Relaxed structures: MoS2

Biaxial strain was applied to a sheet of MoS2 in its plane. Positive strain is tensile. Only the atoms relaxed in the strained cells.

A sheet of MoS2, -2.4% biaxial strain in its plane, relaxed in PBEsol (VASP):
3
Lattice="3.0644 0 0 -1.5322 2.6539 0 0 0 16.1686" pbc="T T F"
S 1.532 0.885 6.498
Mo 0 1.769 8.084
S 1.532 0.885 9.67

A sheet of MoS2, -1.2% biaxial strain in its plane, relaxed in PBEsol (VASP):
3
Lattice="3.1021 0 0 -1.5511 2.6865 0 0 0 16.1686" pbc="T T F"
S 1.551 0.896 6.512
Mo 0 1.791 8.084
S 1.551 0.896 9.656

A sheet of MoS2, +1.2% biaxial strain in its plane, relaxed in PBEsol (VASP):
3
Lattice="3.1775 0 0 -1.5887 2.7518 0 0 0 16.1686" pbc="T T F"
S 1.589 0.917 6.538
Mo 0 1.835 8.084
S 1.589 0.917 9.63

A sheet of MoS2, +2.4% biaxial strain in its plane, relaxed in PBEsol (VASP):
3
Lattice="3.2152 0 0 -1.6076 2.7844 0 0 0 16.1686" pbc="T T F"
S 1.608 0.928 6.551
Mo 0 1.856 8.084
S 1.608 0.928 9.618
